Relaxed structures: CsRbNiF6

In CsRbNiF6, one Rb atom in 4 was replaced by K, Sr or Ba. All runs used one cell of 36 atoms, in which the atoms and the lattice relaxed.

CsRbNiF6 (F-43m), relaxed in PBEsol (Quantum ESPRESSO):
{"group": "F-43m", "cell": {"a": 8.665}, "sites": [["Cs", "4d", 0.25, 0.25, 0.75], ["F", "24f", 0, 0, 0.2065], ["Ni", "4a", 0, 0, 0], ["Rb", "4c", 0.25, 0.25, 0.25]]}

K substituting for Rb in CsRbNiF6 (F-43m), 1 in 4, relaxed in PBEsol (Quantum ESPRESSO):
{"group": "P-43m", "cell": {"a": 8.643}, "sites": [["Cs", "1b", 0.5, 0.5, 0.5], ["Cs", "3d", 0, 0, 0.5], ["F", "12i", 0.0412, 0.2476, 0.7524], ["F", "12i", 0.2486, 0.2486, 0.5448], ["K", "1a", 0, 0, 0], ["Ni", "4e", 0.2481, 0.2481, 0.7519], ["Rb", "3c", 0, 0.5, 0.5]]}

Sr substituting for Rb in CsRbNiF6 (F-43m), 1 in 4, spin-polarized, relaxed in PBEsol (Quantum ESPRESSO):
{"group": "P-43m", "cell": {"a": 8.534}, "sites": [["Cs", "1b", 0.5, 0.5, 0.5], ["Cs", "3d", 0, 0, 0.5], ["F", "12i", 0.0236, 0.2296, 0.7704], ["F", "12i", 0.2392, 0.2392, 0.5525], ["Ni", "4e", 0.2361, 0.2361, 0.7639], ["Rb", "3c", 0, 0.5, 0.5], ["Sr", "1a", 0, 0, 0]]}

Ba substituting for Rb in CsRbNiF6 (F-43m), 1 in 4, spin-polarized, relaxed in PBEsol (Quantum ESPRESSO):
{"group": "P-43m", "cell": {"a": 8.581}, "sites": [["Ba", "1a", 0, 0, 0], ["Cs", "1b", 0.5, 0.5, 0.5], ["Cs", "3d", 0, 0, 0.5], ["F", "12i", 0.0293, 0.2364, 0.7636], ["F", "12i", 0.2426, 0.2426, 0.549], ["Ni", "4e", 0.241, 0.241, 0.759], ["Rb", "3c", 0, 0.5, 0.5]]}
